Crystal record: RuCo4Ni (P3m1)

This crystal was derived from IrCo4Ni (P3m1; itself made from Co by substitution) by replacing Ir by Ru.

PBEsol: plane-wave DFT (VASP), gave the structure
MACE-MPA-0: machine-learned potential, relaxed for itself
r2SCAN: meta-GGA DFT (GPAW), at the PBEsol geometry

Computing times, on virtual CPUs of a shared Intel Xeon server
Method | k-points | One run
PBEsol (VASP) | 16×16×3 | not given
r2SCAN (GPAW) | 16×16×3 | 7.7 min on 8 CPUs
MACE-MPA-0 | n/a | under 1 s on 1 CPU
PBEsol+DMFT (w2dynamics) | 24×24×4 | not given
One run is the wall time to compute the 6-atom cell from scratch, at fixed geometry with those k-points, plus any analysis of its bands, orbitals and charges, which differs between methods. DMFT's k-points and times are for primitive cells, which can have fewer atoms, and one run covers its bands and all the iterations of its loop.

In a related crystal, the magnetocrystalline anisotropy (positive for an easy axis) still moved with levels on about a quarter more k-points along each axis than its usual fine mesh. The anisotropy is the energy with the spins across an axis, as a mean over such directions, less that with them along it. Here that axis is the crystal's main axis of symmetry. It is the spin-orbit part alone, with no dipolar or shape energy, for a perfectly ordered crystal at 0 K, from the magnetic force theorem on a finer k-mesh than the one listed (in the first method, 29×29×6). In tests on 17 metals, PBEsol gave the measured sign for 16, but came within a factor of two for only 10. The spins were started parallel, and another order may lie lower.

The crystal is trigonal (P3m1). Its primitive cell in extended XYZ format, in Å:
6
Lattice="2.5245 0 0 -1.2622 2.1862 0 0 0 11.9188" pbc="T T T"
Co 1.262 0.729 3.002
Co 0 1.457 4.925
Co 1.262 0.729 6.875
Co 1.262 0.729 10.988
Ni 0 1.457 1.034
Ru 0 1.457 8.933

Method | Formation energy (eV/atom) | Spin moment per atom (μB) | Volume per atom (Å³) | Magnetocrystalline anisotropy (positive for an easy axis), in meV/atom
PBEsol | 0.087 | 1.07 | 10.96 | −0.049
MACE-MPA-0 | 0.089 | n/a | 11.51 | n/a
r2SCAN | n/a | 1.27 | n/a | n/a

It has no band gap in PBEsol, and the states at the Fermi level are mainly Co d. Dynamical mean-field theory (PBEsol+DMFT in w2dynamics; U = 7.3 eV and J = 0.88 eV on Co d; U = 8.5 eV and J = 0.93 eV on Ni d; U = 4.7 eV and J = 0.62 eV on Ru d) describes the paramagnet at 600 K. Such results depend on U and J. The paramagnet is a Fermi liquid. It has a mass enhancement of 2.0 and unscreened d moments of up to 0.8 μB.

At 0 K, MACE-MPA-0 finds no imaginary vibration at the zone centre. In PBEsol it is unstable against its elements.